Crystal record: Sr2CoZnO2Se2 (P3m1)

The starting structure is a calculated one from the Open Quantum Materials Database.

Method
Structure relaxed by HSE06 in the program VASP. Relaxed separately: r2SCAN (VASP), local-orbital LDA+U (SIESTA; U = 3.5 eV on Co 3d) and the machine-learned potential MACE-MPA-0.

Computing times, on virtual CPUs of a shared Intel Xeon server
Method | k-points | One run
HSE06 (VASP) | 3×3×1 | not given
r2SCAN (VASP) | 11×11×4 | not given
LDA+U (SIESTA) | 11×11×4 | 3.3 min on 4 CPUs
r2SCAN+rVV10 (VASP) | 11×11×4 | not given
mBEEF (VASP) | 11×11×4 | not given
PBE0 (VASP) | 4×4×2 | not given
MACE-MPA-0 | n/a | under 1 s on 1 CPU
PBEsol+DMFT (w2dynamics) | 10×10×4 | not given
One run is the wall time to compute the 8-atom cell from scratch, at fixed geometry with those k-points, plus any analysis of its bands, orbitals and charges, which differs between methods. Semilocal runs correct the energies, forces and stresses of HSE06 (VASP) and PBE0 (VASP) for a coarse k-mesh, and a single run's time leaves them out. DMFT's k-points and times are for primitive cells, which can have fewer atoms, and one run covers its bands and all the iterations of its loop.

The HSE06 k-mesh is coarse, which can put its gap about 0.1 eV off. The spins were started parallel, and another order may lie lower.

Structure
Trigonal, P3m1 (No. 156), with a = 4.031 Å, c = 11.794 Å
O 1a (0, 0, 0.0613), 1a (0, 0, 0.5571)
Co 1a (0, 0, 0.2191)
Zn 1a (0, 0, 0.7177)
Se 1b (1/3, 2/3, 0.2944), 1c (2/3, 1/3, 0.7990)
Sr 1b (1/3, 2/3, 0.0011), 1c (2/3, 1/3, 0.4958)

Sr has 3 O at 2.43 to 2.44 Å; Zn has 1 O at 1.89 and 3 Se at 2.52 Å; Co has 1 O at 1.86 and 3 Se at 2.49 Å.

Properties
Property | Method and value
Band gap (eV) | HSE06 gives 2.72, r2SCAN gives 1.03
Formation energy (eV/atom) | HSE06 gives −1.928, r2SCAN gives −1.901
Spin moment per atom (μB) | HSE06 gives 0.38, r2SCAN gives 0.37, LDA+U gives 0.38
Volume per atom (Å³) | HSE06 gives 20.75, r2SCAN gives 20.45, LDA+U gives 19.14, MACE-MPA-0 gives 20.81
Bulk modulus (GPa) | MACE-MPA-0 gives 53
Harmonic-mean electron mass (m_e) | r2SCAN gives 2.045
Harmonic-mean hole mass (m_e) | r2SCAN gives 0.51

In HSE06 the valence edge is mainly Se p and Co d. LDA in the program VASP disagrees on the band gap, giving 0.00 eV. PBEsol in the program GPAW disagrees on the band gap, giving 0.00 eV. Dynamical mean-field theory (PBEsol+DMFT in w2dynamics; U = 8.1 eV and J = 0.88 eV on Co d; a static U of 8 eV on O p and 3 eV on Se p) describes the paramagnet at 600 K. Such results depend on U and J, and a gap is typically 0.6 eV off. The paramagnet is an insulator, whose gap is set by a wide band with few states. It has a gap of about 2.2 eV and unscreened d moments of up to 2.8 μB.

Stability
At 0 K, MACE-MPA-0 finds no imaginary vibration in a supercell of 32 atoms.